Relaxed structures: BiSbTe3

In BiSbTe3, every Sb atom was replaced by Sc, Ga or In. Each began in the structure of BiSbTe3, and the atoms and the lattice relaxed within its symmetry.

BiSbTe3 (R3m), unstable to distortion according to a learned potential, relaxed in r2SCAN (VASP):
{"group": "R3m", "cell": {"a": 4.388, "c": 29.923}, "sites": [["Bi", "3a", 0, 0, 0.2027], ["Sb", "3a", 0, 0, 0.5904], ["Te", "3a", 0, 0, 0.0008], ["Te", "3a", 0, 0, 0.3936], ["Te", "3a", 0, 0, 0.7875]]}

BiSbTe3 (R3m), unstable to distortion according to a learned potential, relaxed in MS-PBEl (VASP) (doubtful: it relaxed to a cell whose proportions differ from the given one's by over 8%):
{"group": "R3m", "cell": {"a": 4.444, "c": 27.74}, "sites": [["Bi", "3a", 0, 0, 0.8024], ["Sb", "3a", 0, 0, 0.4048], ["Te", "3a", 0, 0, 0.0056], ["Te", "3a", 0, 0, 0.2054], ["Te", "3a", 0, 0, 0.6068]]}

BiScTe3 (R3m), relaxed in PBEsol (VASP):
{"group": "R3m", "cell": {"a": 4.205, "c": 29.88}, "sites": [["Bi", "3a", 0, 0, 0.197], ["Sc", "3a", 0, 0, 0.5955], ["Te", "3a", 0, 0, 0.4057], ["Te", "3a", 0, 0, 0.7982], ["Te", "3a", 0, 0, 0.9786]]}

BiGaTe3 (R3m), unstable to distortion according to a learned potential, relaxed in PBEsol (VASP):
{"group": "R3m", "cell": {"a": 4.22, "c": 27.907}, "sites": [["Bi", "3a", 0, 0, 0.7986], ["Ga", "3a", 0, 0, 0.4015], ["Te", "3a", 0, 0, 0.0162], ["Te", "3a", 0, 0, 0.2021], ["Te", "3a", 0, 0, 0.6066]]}

BiGaTe3 (R3m), unstable to distortion according to a learned potential, relaxed in MS-PBEl (VASP):
{"group": "R3m", "cell": {"a": 4.291, "c": 27.399}, "sites": [["Bi", "3a", 0, 0, 0.2018], ["Ga", "3a", 0, 0, 0.5973], ["Te", "3a", 0, 0, 0.3937], ["Te", "3a", 0, 0, 0.7977], ["Te", "3a", 0, 0, 0.9844]]}

BiInTe3 (R3m), unstable to distortion according to a learned potential, relaxed in r2SCAN (VASP):
{"group": "R3m", "cell": {"a": 4.415, "c": 28.425}, "sites": [["Bi", "3a", 0, 0, 0.8042], ["In", "3a", 0, 0, 0.4016], ["Te", "3a", 0, 0, 0.0138], ["Te", "3a", 0, 0, 0.2032], ["Te", "3a", 0, 0, 0.6023]]}

BiInTe3 (R3m), unstable to distortion according to a learned potential, relaxed in PBEsol (VASP):
{"group": "R3m", "cell": {"a": 4.42, "c": 27.301}, "sites": [["Bi", "3a", 0, 0, 0.1965], ["In", "3a", 0, 0, 0.598], ["Te", "3a", 0, 0, 0.3962], ["Te", "3a", 0, 0, 0.7957], ["Te", "3a", 0, 0, 0.9886]]}

BiInTe3 (R3m), unstable to distortion according to a learned potential, relaxed in MS-PBEl (VASP):
{"group": "R3m", "cell": {"a": 4.443, "c": 27.454}, "sites": [["Bi", "3a", 0, 0, 0.8039], ["In", "3a", 0, 0, 0.4019], ["Te", "3a", 0, 0, 0.0111], ["Te", "3a", 0, 0, 0.2045], ["Te", "3a", 0, 0, 0.6036]]}

BiGaTe3 (R3m), held on the lattice of BiSbTe3, relaxed in r2SCAN (VASP):
{"group": "R3m", "cell": {"a": 4.388, "c": 29.931}, "sites": [["Bi", "3a", 0, 0, 0.8046], ["Ga", "3a", 0, 0, 0.3979], ["Te", "3a", 0, 0, 0.021], ["Te", "3a", 0, 0, 0.2004], ["Te", "3a", 0, 0, 0.6011]]}

BiGaTe3 (R3m), held on the lattice of BiSbTe3, relaxed in PBEsol (VASP) (doubtful: it relaxed to a cell whose proportions differ from the given one's by over 8%):
{"group": "R3m", "cell": {"a": 4.418, "c": 27.742}, "sites": [["Bi", "3a", 0, 0, 0.8002], ["Ga", "3a", 0, 0, 0.4005], ["Te", "3a", 0, 0, 0.0163], ["Te", "3a", 0, 0, 0.2022], ["Te", "3a", 0, 0, 0.6058]]}

BiGaTe3 (R3m), held on the lattice of BiSbTe3, relaxed in MS-PBEl (VASP) (doubtful: it relaxed to a cell whose proportions differ from the given one's by over 8%):
{"group": "R3m", "cell": {"a": 4.443, "c": 27.756}, "sites": [["Bi", "3a", 0, 0, 0.1994], ["Ga", "3a", 0, 0, 0.5998], ["Te", "3a", 0, 0, 0.3943], ["Te", "3a", 0, 0, 0.7974], ["Te", "3a", 0, 0, 0.9842]]}
